Relaxed structures from a DFT study of Ni on Sr's site in SrTiO3 (Pm-3m)

They can include metastable forms and reference structures, such as a clean host or a free molecule. Learned potentials proposed many of the starting structures, and made any amorphous part.

A periodic cell (36 O, 12 Sr and 12 Ti atoms), relaxed in HSE06:
60
Lattice="3.9067 7.8133 3.9067 3.9067 3.9067 -7.8133 -3.9067 7.8133 -3.9067" pbc="T T T"
O 0.019 9.825 -9.763
Ti 1.914 9.764 -9.788
Ti 1.919 13.674 -9.787
O 1.918 7.822 -9.698
Sr 3.883 7.814 -7.826
O 1.954 9.827 -7.797
Sr -0.025 11.714 -7.827
Sr 3.876 11.716 -7.829
O 1.974 13.624 -7.797
Sr 3.878 15.629 -7.825
Ti 1.924 5.845 -5.886
O 0.018 5.919 -5.853
O 2.018 7.823 -5.895
Ti -1.992 9.767 -5.88
Ti 1.917 9.752 -5.881
O 3.925 9.822 -5.854
Ti 5.827 9.767 -5.882
Ti 1.913 13.664 -5.883
Ti 5.821 13.672 -5.882
O 2.022 15.633 -5.895
O 1.917 3.917 -5.79
O 3.92 5.815 -5.834
O -1.989 7.818 -5.792
O 5.823 7.812 -5.788
O 0.017 9.724 -5.836
O 1.922 11.729 -5.79
O 3.931 13.628 -5.838
O 1.956 5.921 -3.886
Sr -0.025 7.81 -3.921
Sr 3.881 7.812 -3.925
O 1.976 9.719 -3.888
O -1.954 9.822 -3.89
O 5.865 9.824 -3.887
Sr -0.025 11.72 -3.923
Sr 3.879 11.714 -3.922
Sr 7.794 11.716 -3.922
O 5.882 13.625 -3.886
O 1.958 13.73 -3.888
Sr 3.881 15.624 -3.92
O 1.975 17.533 -3.891
O 0.02 2.011 -1.952
O 2.019 3.912 -1.989
Ti 1.913 5.86 -1.979
O -1.89 7.819 -1.993
O 0.015 9.821 -1.95
Ti 1.916 9.764 -1.976
Ti 5.822 9.756 -1.973
O 2.022 11.724 -1.987
Ti 1.922 13.672 -1.976
O 0.017 5.818 -1.93
O 3.927 5.916 -1.947
O 1.921 7.818 -1.881
O 3.927 9.72 -1.93
O 0.019 13.623 -1.931
O 1.974 5.812 0.021
Sr 3.879 7.813 -0.011
O 1.954 9.823 0.017
Sr 3.88 11.718 -0.012
O 1.973 13.626 0.017
O 2.025 7.818 1.917

A periodic cell (36 O, 12 Sr and 12 Ti atoms), relaxed in DD-RSH-CAM:
60
Lattice="3.9067 7.8133 3.9067 3.9067 3.9067 -7.8133 -3.9067 7.8133 -3.9067" pbc="T T T"
O 0.013 9.796 -9.757
Ti 1.918 9.764 -9.785
Ti 1.924 13.676 -9.783
O 1.941 7.822 -9.72
O 1.96 5.833 -7.793
Sr 3.881 7.814 -7.826
O 1.955 9.809 -7.797
Sr -0.026 11.714 -7.828
Sr 3.871 11.716 -7.827
O 1.961 13.643 -7.797
Sr 3.876 15.632 -7.824
Ti 1.929 5.845 -5.884
O 1.982 7.829 -5.877
Ti -1.988 9.769 -5.877
Ti 1.919 9.753 -5.88
Ti 5.829 9.769 -5.879
Ti 1.915 13.666 -5.881
Ti 5.825 13.672 -5.878
O 1.987 15.634 -5.878
O 1.939 3.919 -5.812
O 3.914 5.846 -5.843
O 0.012 5.889 -5.848
O -1.965 7.819 -5.812
O 5.845 7.812 -5.81
O 0.013 9.754 -5.844
O 3.921 9.796 -5.847
O 1.943 11.732 -5.809
O 0.017 13.702 -5.847
O 3.928 13.656 -5.847
O 1.957 5.903 -3.882
Sr -0.026 7.811 -3.922
Sr 3.878 7.817 -3.925
O 1.963 9.739 -3.888
O -1.953 9.803 -3.891
O 5.866 9.804 -3.888
Sr -0.03 11.723 -3.923
Sr 3.873 11.714 -3.924
Sr 7.791 11.717 -3.922
O 1.96 13.712 -3.889
Sr 3.878 15.622 -3.922
O 1.964 17.552 -3.892
O 1.983 3.913 -1.971
Ti 1.915 5.862 -1.976
O -1.927 7.819 -1.977
Ti 1.918 9.765 -1.971
Ti 5.825 9.758 -1.97
O 1.986 11.723 -1.97
Ti 1.925 13.674 -1.974
O 0.016 1.982 -1.946
O 0.012 5.847 -1.936
O 1.943 7.818 -1.899
O 3.924 9.749 -1.938
O 0.012 9.792 -1.943
O 0.012 13.653 -1.938
O 1.961 5.83 0.023
Sr 3.878 7.814 -0.011
O 1.957 9.805 0.016
Sr 3.877 11.718 -0.013
O 1.96 13.647 0.016
O 1.986 7.819 1.932

A periodic cell (1 Ni, 36 O, 11 Sr and 12 Ti atoms, charge +2), relaxed in HSE06:
60
Lattice="3.9067 7.8133 3.9067 3.9067 3.9067 -7.8133 -3.9067 7.8133 -3.9067" pbc="T T T"
O 1.434 11.779 -9.938
Ti 1.961 9.7 -9.729
O 2.478 5.697 -7.782
Sr -0.012 7.864 -7.804
O -1.809 9.836 -7.84
O 1.816 9.845 -7.846
O 2.097 13.632 -7.838
Sr 0.036 11.745 -7.735
Ni 3.925 4.736 -6.987
O 2.465 3.944 -6.043
O -0.039 13.574 -5.952
O 1.812 7.779 -5.933
O 3.874 9.682 -5.944
Ti -1.959 9.804 -5.921
O 5.735 11.703 -5.906
O 1.836 15.615 -5.865
O 3.896 17.268 -5.948
Ti 1.814 5.939 -5.775
Ti 2.002 9.824 -5.803
O 2.02 11.706 -5.848
Ti 2.057 13.703 -5.762
O 3.898 5.968 -5.749
O -0.089 9.845 -5.661
O 3.941 13.751 -5.673
Sr -0.017 3.914 -3.853
O 1.816 5.801 -3.942
Sr -0.071 7.832 -3.898
O -2.481 9.598 -3.866
O 2.061 9.722 -3.934
O 5.749 9.687 -3.932
Sr 3.94 11.69 -3.922
Sr 0.047 11.781 -3.914
O 1.851 13.651 -3.938
Sr 3.936 7.862 -3.828
O -0.051 9.593 -2.136
O 3.948 13.477 -2.135
O 2.078 7.804 -1.978
Ti 6.018 9.752 -2.005
O -1.864 11.692 -2.011
O 1.816 11.668 -2.004
O 2.089 15.577 -2.045
O -1.811 3.893 -1.873
O 1.794 3.868 -1.896
Ti 2.015 5.93 -1.883
O -0.093 6.085 -1.891
Ti -1.813 9.849 -1.864
Ti 2.059 9.835 -1.932
O 3.937 9.946 -1.88
O -0.015 13.697 -1.948
Ti 1.875 13.753 -1.872
Sr 0.035 3.984 0.03
O 1.991 5.874 -0.017
Sr 3.958 7.796 -0.033
O 1.812 9.771 -0.018
Sr 0.082 11.709 0.01
O 2.076 13.572 -0.049
Sr 0.066 7.804 0.05
O 3.891 9.671 1.619
Ti 2.105 9.692 1.939
Ti 2.018 5.914 2.017

A periodic cell (1 Ni, 36 O, 11 Sr and 12 Ti atoms, charge +1, net moment 1 μB), relaxed in HSE06:
60
Lattice="3.9067 7.8133 3.9067 3.9067 3.9067 -7.8133 -3.9067 7.8133 -3.9067" pbc="T T T"
O 1.445 11.74 -9.952
Ti 1.958 9.731 -9.727
Ti 2.023 13.755 -9.679
O 2.45 5.701 -7.812
Sr -0.002 7.858 -7.803
Sr 3.943 7.874 -7.759
O -1.811 9.833 -7.845
O 1.797 9.842 -7.845
Sr 0.032 11.762 -7.75
O 2.118 13.623 -7.828
Ni 3.915 4.69 -7.042
O 2.442 3.909 -6.045
O -1.802 7.763 -5.955
O 3.893 17.255 -5.953
O 1.773 7.79 -5.934
O 3.862 9.667 -5.944
Ti -1.958 9.802 -5.894
O 2.018 11.704 -5.855
O 5.727 11.7 -5.914
O 1.826 15.598 -5.864
Ti 1.892 5.954 -5.759
Ti 2.015 9.821 -5.802
Ti 2.062 13.708 -5.774
O -0.107 9.867 -5.654
O 3.938 13.756 -5.675
O 3.883 6.071 -5.631
Sr -0.009 3.914 -3.859
O 1.781 5.795 -3.926
Sr -0.069 7.835 -3.89
O -2.462 9.586 -3.899
O 2.048 9.726 -3.934
O 5.746 9.676 -3.936
Sr 3.969 11.702 -3.908
Sr 0.061 11.778 -3.896
O 1.855 13.641 -3.941
Sr 3.942 7.853 -3.844
O 3.858 5.754 -2.052
O -0.087 9.597 -2.132
O 3.967 13.472 -2.14
O 2.069 7.802 -1.98
Ti 6.021 9.776 -2
O -1.836 11.699 -2.033
O 1.814 11.669 -2.003
O -1.806 3.888 -1.883
O 1.773 3.873 -1.881
Ti 2.008 5.913 -1.889
O -0.098 6.088 -1.871
Ti 2.042 9.823 -1.927
O 3.925 9.937 -1.877
O 0.001 13.717 -1.943
Ti 1.937 13.741 -1.886
O 2.096 13.576 -0.055
O 1.999 5.878 -0.019
Sr 3.97 7.795 -0.03
O 1.799 9.77 -0.037
Sr 0.082 11.708 -0.003
Sr 0.068 7.818 0.052
O 3.886 9.667 1.603
Ti 2.056 5.917 2.012
Ti 2.111 9.704 1.966

A periodic cell (1 Ni, 36 O, 11 Sr and 12 Ti atoms, net moment 2 μB), relaxed in HSE06:
60
Lattice="3.9067 7.8133 3.9067 3.9067 3.9067 -7.8133 -3.9067 7.8133 -3.9067" pbc="T T T"
Ni 0.011 11.733 -10.573
O 1.786 11.725 -9.82
Ti 1.987 13.738 -9.725
O 1.882 9.73 -7.875
O -1.887 9.818 -7.894
O 1.923 13.716 -7.871
Sr 0.015 7.81 -7.79
Sr 3.93 11.721 -7.786
Sr -0.001 11.708 -7.62
O 3.903 17.563 -6.065
O 2.104 3.912 -6.011
O 3.895 5.895 -5.993
O 3.874 9.707 -5.958
O 1.889 7.808 -5.86
O -0.003 9.824 -5.873
O 2.001 11.723 -5.943
O 5.755 11.72 -5.903
O -0.007 13.63 -5.899
O 3.887 13.735 -5.92
O 1.907 15.64 -5.859
Ti 1.921 5.909 -5.826
Ti -1.948 9.718 -5.777
Ti 1.996 9.774 -5.818
Ti 5.917 9.808 -5.78
Ti 2.01 13.663 -5.806
O -1.842 5.843 -3.974
O 1.942 5.822 -3.976
O 5.736 9.667 -3.978
O -1.914 9.776 -3.966
O 1.984 9.799 -3.951
O 1.947 13.635 -3.962
O 5.807 13.778 -3.984
Sr 0.024 3.899 -3.871
Sr -0.016 7.828 -3.871
Sr 3.903 7.805 -3.881
Sr 0.027 11.72 -3.879
Sr 3.942 11.723 -3.878
O 2.051 15.618 -2.08
O 1.892 3.93 -1.973
O -0.02 5.97 -1.955
O 2.03 7.827 -2.038
O -0.022 9.673 -1.992
O -1.919 11.707 -2.042
O 1.873 11.707 -1.977
O 3.926 13.573 -2.031
O -0.01 13.679 -2
Ti -1.91 5.803 -1.918
Ti 1.989 5.862 -1.89
Ti 5.85 9.718 -1.915
Ti 1.972 9.774 -1.903
O 3.925 9.873 -1.948
Ti 1.941 13.691 -1.875
O 1.932 9.733 -0.054
Sr 0.041 3.881 0.023
O 1.966 5.902 -0.049
Sr 0.04 11.735 0.023
Sr 3.927 7.796 0.058
O 3.905 9.761 1.84
O 1.996 11.741 1.859
Ti 2.022 9.719 2.023

A periodic cell (1 Ni, 36 O, 11 Sr and 12 Ti atoms, charge +2), relaxed in DD-RSH-CAM:
60
Lattice="3.9067 7.8133 3.9067 3.9067 3.9067 -7.8133 -3.9067 7.8133 -3.9067" pbc="T T T"
O 1.414 11.777 -9.938
Ti 1.952 9.707 -9.739
O -1.821 9.834 -7.851
O 2.5 5.697 -7.764
Sr -0.021 7.859 -7.8
O 1.818 9.838 -7.837
O 2.088 13.641 -7.832
Sr 0.023 11.742 -7.728
Ni 3.915 4.749 -6.974
O 2.489 3.953 -6.039
O 1.819 7.787 -5.924
O 3.869 9.688 -5.933
Ti -1.974 9.799 -5.914
O 2.01 11.708 -5.854
O 5.748 11.699 -5.91
O 1.844 15.619 -5.867
O 3.904 17.266 -5.937
Ti 1.82 5.944 -5.774
Ti 2.004 9.818 -5.818
Ti 5.927 9.831 -5.79
Ti 2.053 13.686 -5.762
O 3.901 5.97 -5.741
O -0.095 9.838 -5.667
O 3.937 13.739 -5.682
Sr -0.018 3.921 -3.857
O 1.826 5.803 -3.942
Sr -0.066 7.827 -3.899
O -2.492 9.59 -3.857
O 2.05 9.732 -3.924
O 5.76 9.687 -3.936
Sr 3.952 11.699 -3.929
Sr 0.057 11.788 -3.917
O 1.864 13.652 -3.938
Sr 3.934 7.865 -3.827
O -0.055 9.598 -2.125
O 3.955 13.483 -2.131
O 3.868 5.773 -2.037
O 2.071 7.805 -1.97
Ti 6.024 9.728 -1.991
Ti 2.065 9.833 -1.968
O -1.866 11.688 -2.007
O 1.827 11.665 -1.99
O -0.011 13.686 -1.963
O 2.079 15.576 -2.039
O -1.818 3.886 -1.876
O 1.804 3.865 -1.895
Ti 2.011 5.927 -1.888
O -0.103 6.076 -1.893
Ti -1.821 9.853 -1.858
O 3.938 9.936 -1.896
Ti 1.872 13.749 -1.879
Sr 0.035 3.985 0.026
O 1.983 5.872 -0.027
Sr 0.071 7.801 0.048
Sr 3.962 7.793 -0.033
O 1.824 9.767 -0.009
Sr 0.085 11.711 0.012
O 2.064 13.577 -0.048
O 3.898 9.68 1.622
Ti 2.096 9.707 1.898

A periodic cell (1 Ni, 36 O, 11 Sr and 12 Ti atoms, charge +1, net moment 1 μB), relaxed in DD-RSH-CAM:
60
Lattice="3.9067 7.8133 3.9067 3.9067 3.9067 -7.8133 -3.9067 7.8133 -3.9067" pbc="T T T"
O 1.616 11.753 -9.939
O 1.832 9.88 -7.884
O 2.23 5.768 -7.84
Sr 0.007 7.833 -7.802
Sr 3.948 7.864 -7.759
O -1.844 9.798 -7.831
O 2.053 13.618 -7.849
Sr -0.02 11.761 -7.712
Ni 3.827 4.628 -7.124
O 2.236 3.885 -5.974
O 1.803 7.811 -5.92
O 3.864 9.69 -5.947
Ti -1.933 9.764 -5.895
O 1.997 11.711 -5.857
O 5.746 11.699 -5.913
O 1.855 15.595 -5.875
O 3.907 17.328 -5.936
Ti 1.896 5.961 -5.758
Ti 2.012 9.831 -5.805
Ti 2.046 13.706 -5.791
O 3.917 13.739 -5.754
O 3.868 6.028 -5.704
O -0.071 9.843 -5.717
Sr 0.032 3.886 -3.892
O -1.833 5.784 -3.94
O 1.814 5.816 -3.92
Sr -0.01 7.861 -3.881
O -2.282 9.525 -3.851
O 2.029 9.744 -3.935
O 5.765 9.688 -3.944
Sr 3.974 11.732 -3.871
Sr 0.079 11.784 -3.906
O 1.885 13.651 -3.94
Sr 3.932 7.851 -3.841
O -0.064 9.666 -2.087
O 3.939 13.54 -2.076
O 2.087 15.579 -2.051
O 3.858 5.775 -2.031
O 2.025 7.801 -1.979
Ti 6.007 9.79 -1.998
O -1.872 11.72 -2.032
O 1.862 11.686 -1.988
O 0.002 13.696 -1.956
O -1.829 3.883 -1.922
O 1.829 3.853 -1.876
Ti -1.909 5.723 -1.944
Ti 1.996 5.917 -1.879
O -0.058 5.995 -1.887
Ti 2.033 9.823 -1.917
Ti -1.884 9.903 -1.884
O 3.914 9.872 -1.897
Ti 1.945 13.736 -1.891
O 1.989 5.879 -0.014
Sr 0.061 7.82 0.04
Sr 3.974 7.814 -0.026
O 1.844 9.766 -0.032
Sr 0.077 11.711 0.008
O 3.897 9.679 1.713
Ti 2.053 5.927 2.014
Ti 2.089 9.683 1.986

A periodic cell (1 Ni, 36 O, 11 Sr and 12 Ti atoms, charge +2), relaxed in r2SCAN:
60
Lattice="3.9067 7.8133 3.9067 3.9067 3.9067 -7.8133 -3.9067 7.8133 -3.9067" pbc="T T T"
O 1.453 11.76 -9.949
Ti 1.938 9.728 -9.759
O 2.473 5.702 -7.783
Sr -0.017 7.865 -7.813
Sr 3.925 7.899 -7.791
O -1.806 9.844 -7.841
O 1.818 9.86 -7.831
O 2.103 13.633 -7.832
Sr 0.017 11.737 -7.729
Ni 3.918 4.717 -7.013
O 2.456 3.939 -6.048
O -0.017 13.582 -5.956
O -1.802 7.78 -5.942
O 1.827 7.782 -5.938
O 3.885 9.673 -5.941
Ti -1.987 9.768 -5.902
O 5.726 11.709 -5.905
O 1.832 15.622 -5.857
O 3.912 17.28 -5.942
Ti 1.831 5.923 -5.795
Ti 1.978 9.812 -5.826
Ti 5.905 9.821 -5.804
O 2.029 11.719 -5.843
Ti 2.021 13.693 -5.778
O 3.908 5.972 -5.728
O 3.95 13.764 -5.665
O -0.065 9.85 -5.65
Sr -0.015 3.908 -3.85
O -1.81 5.762 -3.939
O 1.839 5.797 -3.939
Sr -0.05 7.811 -3.912
O -2.451 9.595 -3.875
O 2.074 9.724 -3.921
O 5.736 9.676 -3.924
Sr 3.932 11.684 -3.935
Sr 0.047 11.786 -3.916
O 1.853 13.658 -3.922
Sr 3.927 7.855 -3.837
O -0.036 9.592 -2.143
O 3.945 13.473 -2.139
O 2.098 7.818 -1.968
Ti 2.04 9.814 -1.951
Ti 5.982 9.753 -1.996
O -1.865 11.685 -2.021
O 1.818 11.685 -1.998
O -1.811 3.891 -1.861
O 1.811 3.884 -1.879
Ti 1.989 5.902 -1.894
O -0.063 6.087 -1.886
Ti -1.82 9.837 -1.875
O 3.956 9.961 -1.865
O -0.009 13.708 -1.928
Ti 1.881 13.727 -1.895
O 2.008 5.875 -0.008
Sr 0.052 7.797 0.049
Sr 3.941 7.786 -0.015
O 1.805 9.779 -0.015
Sr 0.06 11.731 0.003
O 3.904 9.677 1.628
Ti 2.061 9.714 1.935

A periodic cell (1 Ni, 36 O, 11 Sr and 12 Ti atoms, net moment 2 μB), relaxed in DD-RSH-CAM:
60
Lattice="3.9067 7.8133 3.9067 3.9067 3.9067 -7.8133 -3.9067 7.8133 -3.9067" pbc="T T T"
Ni 0.006 11.73 -10.601
O 1.819 11.725 -9.851
Ti 1.983 13.733 -9.726
O 1.903 9.764 -7.877
O 1.913 13.681 -7.873
Sr 0.009 7.809 -7.78
Sr 3.927 11.721 -7.779
Sr -0.005 11.707 -7.611
O 2.085 3.91 -5.963
O 3.9 5.863 -6.012
O 3.905 17.587 -6.045
O 1.933 7.809 -5.895
O 3.879 9.747 -5.939
O 0.003 9.792 -5.891
O 1.967 11.723 -5.906
O 3.889 13.696 -5.93
O 1.943 15.638 -5.894
Ti 1.919 5.908 -5.827
Ti -1.959 9.723 -5.78
Ti 1.985 9.772 -5.82
Ti 5.903 9.806 -5.785
Ti 5.914 13.629 -5.795
Ti 1.999 13.667 -5.809
O 1.959 5.859 -3.976
O 5.758 9.707 -3.977
O -1.895 9.808 -3.968
O 1.968 9.764 -3.953
O 1.962 13.67 -3.964
O 5.795 13.735 -3.983
O 2 17.593 -3.986
Sr 0.018 3.898 -3.869
Sr -0.025 7.827 -3.869
Sr 3.903 7.814 -3.876
Sr 0.022 11.722 -3.877
Sr 3.935 11.728 -3.874
O 1.927 3.929 -2.003
O 3.903 5.846 -1.982
O -0.017 5.932 -1.973
O 1.997 7.825 -2.001
O -0.019 9.71 -1.979
O 3.925 9.831 -1.964
O 1.915 11.707 -2.01
O -0.007 13.647 -2.013
O 3.93 13.612 -2.012
O 2.025 15.619 -2.044
Ti -1.913 5.807 -1.92
Ti 1.981 5.865 -1.895
Ti 5.844 9.72 -1.916
Ti 1.965 9.776 -1.907
Ti 1.931 13.69 -1.881
O 1.955 5.867 -0.053
O 1.949 9.769 -0.057
O 2.044 13.624 -0.068
Sr 0.036 3.881 0.03
Sr 0.037 11.739 0.033
Sr 3.918 7.799 0.065
O 1.954 3.893 1.9
O 1.889 7.813 1.876
O 3.908 9.789 1.86
O 1.966 11.74 1.895

A periodic cell (1 Ni, 36 O, 11 Sr and 12 Ti atoms, charge +1, atomic moments summing to 0.9 μB), relaxed in r2SCAN:
60
Lattice="3.9067 7.8133 3.9067 3.9067 3.9067 -7.8133 -3.9067 7.8133 -3.9067" pbc="T T T"
O 0.011 9.677 -9.608
O 2.014 11.703 -9.637
Sr 0.013 11.687 -7.865
O 1.733 13.769 -7.855
Sr 3.885 7.865 -7.833
O 2.071 9.652 -7.811
O 3.898 5.693 -6.355
O 3.912 13.621 -6.053
O 0.018 9.749 -6.001
O 1.93 11.715 -5.979
Ti 1.952 9.806 -5.912
Ti 1.896 13.68 -5.887
Ti 5.787 13.732 -5.928
Ti 1.889 5.926 -5.808
Ti -1.937 9.749 -5.833
Ti 5.863 9.748 -5.811
O 3.936 9.866 -5.76
O 0.039 5.8 -5.726
O 2.046 7.797 -5.717
O -0.01 13.652 -5.735
O 1.951 15.607 -5.723
O 6.035 11.724 -5.369
O 2.133 5.67 -3.954
O 1.797 2.121 -3.878
Sr -0.012 7.809 -3.907
Sr 3.897 7.854 -3.873
O 5.917 9.454 -3.895
O -1.623 9.703 -3.903
O 1.854 9.866 -3.897
Sr 0.007 11.725 -3.92
Sr 3.848 11.748 -3.906
Ni 7.057 12.479 -3.914
O 2.064 13.557 -3.912
O 5.645 13.874 -3.912
Sr 3.861 15.649 -3.923
O 6.04 11.727 -2.426
O 0.026 5.87 -2.065
O 1.981 7.802 -2.101
O 3.944 9.829 -2.051
O 0.008 13.581 -2.082
O 2.033 15.606 -2.103
Ti -2.008 5.926 -2.027
Ti -1.948 9.745 -2.045
Ti 1.95 9.784 -1.993
Ti 5.877 9.752 -2.033
Ti 1.934 5.867 -1.914
Ti 1.881 13.711 -1.939
O 1.9 3.893 -1.802
O 0.017 9.772 -1.772
O 1.97 11.69 -1.822
O 0.001 1.774 -1.478
Sr -0.042 7.803 -0.056
O 1.869 6.067 0.046
Sr 3.95 7.789 0.019
Sr -0.003 11.727 -0.045
Sr 3.869 11.755 -0.008
O 1.902 13.723 -0.002
O 2.159 9.557 0.056
O 1.874 3.887 1.818
O 2.032 11.68 1.809
